Computed properties of CuScF2Cl2 (P4mm)

CuScF2Cl2 was built from CuAlF2Cl2 (P4mm; itself made from PbFCl by substitution) by replacing Al by Sc.

How was it computed?
Structure relaxed by PBE+D3(BJ) in the program GPAW.

Computing times, on virtual CPUs of a shared server
Method | k-points | One run
PBE+D3(BJ) (GPAW) | 9×9×4 | 2.9 min on 2 CPUs
r2SCAN (Quantum ESPRESSO) | 9×9×4 | not given
One run is the wall time to compute the 6-atom cell from scratch, at fixed geometry with those k-points, plus any analysis of its bands, orbitals and charges, which differs between methods.

An atom moved by 0.9 Å as the cell relaxed, so its bonds may not be those that it was built with. A machine-learned potential finds that this structure, once disturbed, distorts and gains at least 145 meV per atom.

Where are the atoms?
The crystal is tetragonal, P4mm (No. 99), with a = 3.532 Å, c = 7.970 Å. Its sites are F 2c (0, 1/2, 0.947); Sc 1a (0, 0, 0.834); Cl 1b (1/2, 1/2, 0.642), 1a (0, 0, 0.305); Cu 1b (1/2, 1/2, 0.326). Sc has 4 Cl at 2.93 and 4 F at 1.98 Å; Cu has 5 Cl at 2.50 to 2.52 Å.

What does the calculation predict?
Formation energy (eV/atom): PBE+D3(BJ) gives −2.195
Volume per atom (Å³): PBE+D3(BJ) gives 16.57

It has no band gap in PBE+D3(BJ). Local-orbital LDA in the program CP2K disagrees on the volume per atom, giving 15.29 Å³.